Crystal record: BaSrZnAl (R3m)

The starting structure is a calculated one from the Alexandria database (agm005189976).

Our DFT code relaxed the cell in r2SCAN, with our DFT code's soft PAW datasets, plane waves to 500 eV, Gaussian smearing of 0.1 eV. That geometry also served for the hybrid HSE06 (our DFT code). A copy was also relaxed with PBEsol (our DFT code) and the machine-learned potential MACE-MPA-0.

Computing times, on virtual CPUs of a shared AMD EPYC server
Method | k-points | One run
r2SCAN (our DFT code) | 10×10×10 | 69 s on 1 CPU
r2SCAN (VASP) | 10×10×10 | not given
PBEsol (our DFT code) | 10×10×10 | 54 s on 1 CPU
r2SCAN+SOC (our DFT code) | 10×10×10 | 4.8 min on 1 CPU
HSE06 (our DFT code) | 10×10×10 | 4 min on 12 CPUs
HSE12 (our DFT code) | 10×10×10 | 1.8 min on 12 CPUs
MACE-MPA-0 | n/a | under 1 s on 1 CPU
One run is the wall time to compute the 4-atom cell from scratch, at fixed geometry with those k-points, plus any analysis of its bands, orbitals and charges, which differs between methods.

The Fermi velocity is from interpolated bands, which at times puts it 10 to 20% too low. HSE06 tends to make a metal's bands too wide and its moments too large, so a GGA is often nearer to measurement. The density of states is a broadened average over interpolated bands, and can be 20% or more from the value at the Fermi level itself.

Trigonal, R3m (No. 160, hexagonal axes), with a = 4.516 Å, c = 26.186 Å
Al 3a (0, 0, 0.7586)
Zn 3a (0, 0, 0.4266)
Sr 3a (0, 0, 0.1750)
Ba 3a (0, 0, 0.0013)

Property | r2SCAN | HSE06 | PBEsol | MACE-MPA-0
Formation energy (eV/atom) | −0.210 | n/a | −0.154 | −0.177
Volume per atom (Å³) | 38.54 | n/a | 36.38 | 38.63
Bulk modulus (GPa) | n/a | n/a | n/a | 15
Density of states at E_F (states/eV per atom) | 1.03 | 0.91 | 1.13 | n/a
Highest phonon at Γ (cm⁻¹) | n/a | n/a | 251 | 208
Mean Fermi velocity (10⁵ m/s) | 2.5 | 2.9 | 2.3 | n/a

It has no band gap in r2SCAN. It has none in HSE06 or HSE12 either.

At 0 K, PBEsol finds no imaginary vibration at the zone centre.